Orthorhombic ZrNbHf2Si4 from first principles

ZrNbHf2Si4 was derived from ZrNbTi2Si4 (Pmm2; itself made from TiSi by substitution) by replacing Ti by Hf.

How was it computed?
Structure relaxed by PBEsol in the program VASP. Relaxed separately: the machine-learned potential PET-OMat-S.

Computing times, on virtual CPUs of a shared server
Method | k-points | One run
PBEsol (VASP) | 11×5×9 | 3.6 min on 1 CPU
PET-OMat-S | n/a | under 1 s on 1 CPU
One run is the wall time to compute the 8-atom cell from scratch, at fixed geometry with those k-points, plus any analysis of its bands, orbitals and charges, which differs between methods.

A machine-learned potential finds that this structure, once disturbed, distorts and gains at least 341 meV per atom. The density of states is a broadened average over interpolated bands, and can be 20% or more from the value at the Fermi level itself.

Where are the atoms?
{"space_group": "Pmmm (No. 47)", "abc_angstrom": [3.778, 4.652, 7.606], "angles": [90, 90, 90], "sites": [["Si", "2q", 0, 0, 0.2537], ["Si", "2t", 0.5, 0.5, 0.2557], ["Hf", "1d", 0.5, 0, 0.5], ["Hf", "1e", 0, 0.5, 0], ["Zr", "1b", 0.5, 0, 0], ["Nb", "1g", 0, 0.5, 0.5]]}

What does the calculation predict?
Formation energy (eV/atom): PBEsol gives −0.529, PET-OMat-S gives −0.447
Volume per atom (Å³): PBEsol gives 16.71, PET-OMat-S gives 17.38
Density of states at E_F (states/eV per atom): PBEsol gives 0.50

It has no band gap in PBEsol.

What is known of its stability?
At 0 K, PET-OMat-S finds it unstable, with imaginary vibration at the zone centre (down to 59i cm⁻¹).